Relaxed structures: InGaSe2

Biaxial strain was applied to InGaSe2 in the (0001) plane. Positive strain is tensile. Indices refer to the conventional cell of the ordered crystal (R3m). The atoms and the rest of the lattice relaxed, so that the only stress is the imposed one.

InGaSe2 (R3m), +1% biaxial strain in the (0001) plane, relaxed in PBE+D3(BJ) (VASP):
{"group": "R3m", "cell": {"a": 3.935, "c": 24.215}, "sites": [["Ga", "3a", 0, 0, 0.9432], ["In", "3a", 0, 0, 0.0516], ["Se", "3a", 0, 0, 0.2308], ["Se", "3a", 0, 0, 0.4404]]}

InGaSe2 (R3m), +2% biaxial strain in the (0001) plane, relaxed in PBE+D3(BJ) (VASP):
{"group": "R3m", "cell": {"a": 3.974, "c": 24.02}, "sites": [["Ga", "3a", 0, 0, 0.0572], ["In", "3a", 0, 0, 0.9479], ["Se", "3a", 0, 0, 0.5596], ["Se", "3a", 0, 0, 0.7693]]}

InGaSe2 (R3m), +3% biaxial strain in the (0001) plane, relaxed in PBE+D3(BJ) (VASP):
{"group": "R3m", "cell": {"a": 4.013, "c": 23.836}, "sites": [["Ga", "3a", 0, 0, 0.0577], ["In", "3a", 0, 0, 0.9474], ["Se", "3a", 0, 0, 0.5597], ["Se", "3a", 0, 0, 0.7693]]}

InGaSe2 (R3m), +3% biaxial strain in the (0001) plane, other dimensions held, relaxed in PBE+D3(BJ) (VASP):
{"group": "R3m", "cell": {"a": 4.013, "c": 24.383}, "sites": [["Ga", "3a", 0, 0, 0.0566], ["In", "3a", 0, 0, 0.9483], ["Se", "3a", 0, 0, 0.5616], ["Se", "3a", 0, 0, 0.7675]]}
